Relaxed structures: Nb

Films of Nb with (110) faces were cut to different thicknesses. Each has the bulk's composition, and bare surfaces. The in-plane lattice was held at the bulk's, and all atoms relaxed.

The (110) surface of Nb (Im-3m), 9.3 Å film, relaxed in PBE (VASP):
4
Lattice="2.8622 0 0 -0.9541 2.6985 0 0 0 20.011" pbc="T T F"
Nb 0.954 1.349 6.6
Nb 0 0 8.822
Nb 0.954 1.349 11.189
Nb 0 0 13.411

The (110) surface of Nb (Im-3m), 14.0 Å film, relaxed in PBE (VASP):
6
Lattice="2.8622 0 0 -0.9541 2.6985 0 0 0 24.6849" pbc="T T F"
Nb 0.954 1.349 6.596
Nb 0 0 8.829
Nb 0.954 1.349 11.18
Nb 0 0 13.504
Nb 0.954 1.349 15.856
Nb 0 0 18.089
